Relaxed structures: H2O

A uniaxial stress strained H2O along [001]. Positive strain is tensile. The atoms and the rest of the lattice relaxed, so that the only stress is the imposed one.

H2O (P42nm), relaxed in LDA (GPAW):
{"group": "P4_2nm", "cell": {"a": 3.198, "c": 3.078}, "sites": [["H", "4c", 0.1789, 0.8211, 0.8208], ["O", "2a", 0, 0, 0.0184]]}

H2O (P42nm), +1.2% uniaxial strain along [001], relaxed in r2SCAN+D3(BJ) (VASP) (doubtful):
{"group": "P4_2nm", "cell": {"a": 3.334, "c": 3.195}, "sites": [["H", "4c", 0.1663, 0.8337, 0.8247], ["O", "2a", 0, 0, 0.0105]]}

H2O (P42nm), +1.2% uniaxial strain along [001], relaxed in rev-vdW-DF2 (VASP):
{"group": "P4_2nm", "cell": {"a": 3.372, "c": 3.241}, "sites": [["H", "4c", 0.1663, 0.8337, 0.8247], ["O", "2a", 0, 0, 0.0106]]}

H2O (P42nm), +1.2% uniaxial strain along [001], relaxed in LDA (GPAW):
{"group": "P4_2nm", "cell": {"a": 3.184, "c": 3.115}, "sites": [["H", "4c", 0.1796, 0.8204, 0.8215], ["O", "2a", 0, 0, 0.0171]]}

H2O (P42nm), +2.4% uniaxial strain along [001], relaxed in r2SCAN+D3(BJ) (VASP) (doubtful):
{"group": "P4_2nm", "cell": {"a": 3.318, "c": 3.233}, "sites": [["H", "4c", 0.167, 0.833, 0.8254], ["O", "2a", 0, 0, 0.0092]]}

H2O (P42nm), +2.4% uniaxial strain along [001], relaxed in rev-vdW-DF2 (VASP):
{"group": "P4_2nm", "cell": {"a": 3.357, "c": 3.279}, "sites": [["H", "4c", 0.1669, 0.8331, 0.8254], ["O", "2a", 0, 0, 0.0092]]}

H2O (P42nm), +2.4% uniaxial strain along [001], relaxed in LDA (GPAW):
{"group": "P4_2nm", "cell": {"a": 3.17, "c": 3.152}, "sites": [["H", "4c", 0.1801, 0.8199, 0.8221], ["O", "2a", 0, 0, 0.0157]]}

H2O (P42nm), +3.6% uniaxial strain along [001], relaxed in r2SCAN+D3(BJ) (VASP) (doubtful):
{"group": "P4_2nm", "cell": {"a": 3.306, "c": 3.271}, "sites": [["H", "4c", 0.1676, 0.8324, 0.8261], ["O", "2a", 0, 0, 0.0079]]}

H2O (P42nm), +3.6% uniaxial strain along [001], relaxed in rev-vdW-DF2 (VASP):
{"group": "P4_2nm", "cell": {"a": 3.343, "c": 3.318}, "sites": [["H", "4c", 0.1675, 0.8325, 0.826], ["O", "2a", 0, 0, 0.0079]]}

H2O (P42nm), +3.6% uniaxial strain along [001], relaxed in LDA (GPAW):
{"group": "P4_2nm", "cell": {"a": 3.157, "c": 3.189}, "sites": [["H", "4c", 0.1807, 0.8193, 0.8228], ["O", "2a", 0, 0, 0.0145]]}

H2O (P42nm), +3.6% uniaxial strain along [001], other dimensions held, relaxed in r2SCAN+D3(BJ) (VASP) (doubtful):
{"group": "P4_2nm", "cell": {"a": 3.349, "c": 3.271}, "sites": [["H", "4c", 0.1652, 0.8348, 0.8261], ["O", "2a", 0, 0, 0.0078]]}

H2O (P42nm), +3.6% uniaxial strain along [001], other dimensions held, relaxed in rev-vdW-DF2 (VASP):
{"group": "P4_2nm", "cell": {"a": 3.387, "c": 3.318}, "sites": [["H", "4c", 0.1652, 0.8348, 0.8261], ["O", "2a", 0, 0, 0.0078]]}

H2O (P42nm), +3.6% uniaxial strain along [001], other dimensions held, relaxed in LDA (GPAW):
{"group": "P4_2nm", "cell": {"a": 3.198, "c": 3.189}, "sites": [["H", "4c", 0.1781, 0.8219, 0.8229], ["O", "2a", 0, 0, 0.0142]]}
